Relaxed structures: LaRuFeSi2

In LaRuFeSi2, every Fe atom was replaced by V, Cr, Co or Os. Each began in the structure of LaRuFeSi2, and the atoms and the lattice relaxed within its symmetry.

LaRuFeSi2 (I-4m2), relaxed in HSE06:
{"group": "I-4m2", "cell": {"a": 4.146, "c": 9.856}, "sites": [["Fe", "2d", 0, 0.5, 0.75], ["La", "2a", 0, 0, 0], ["Ru", "2c", 0, 0.5, 0.25], ["Si", "4e", 0, 0, 0.3521]]}

LaRuVSi2 (I-4m2), spin-polarized, relaxed in PBEsol:
{"group": "I-4m2", "cell": {"a": 4.054, "c": 10.612}, "sites": [["La", "2a", 0, 0, 0], ["Ru", "2c", 0, 0.5, 0.25], ["Si", "4e", 0, 0, 0.3776], ["V", "2d", 0, 0.5, 0.75]]}

LaRuOsSi2 (I-4m2), relaxed in PBEsol:
{"group": "I-4m2", "cell": {"a": 4.2, "c": 9.886}, "sites": [["La", "2a", 0, 0, 0], ["Os", "2d", 0, 0.5, 0.75], ["Ru", "2c", 0, 0.5, 0.25], ["Si", "4e", 0, 0, 0.3636]]}

LaRuOsSi2 (I-4m2), relaxed in HSE06:
{"group": "I-4m2", "cell": {"a": 4.224, "c": 9.934}, "sites": [["La", "2a", 0, 0, 0], ["Os", "2d", 0, 0.5, 0.75], ["Ru", "2c", 0, 0.5, 0.25], ["Si", "4e", 0, 0, 0.3584]]}
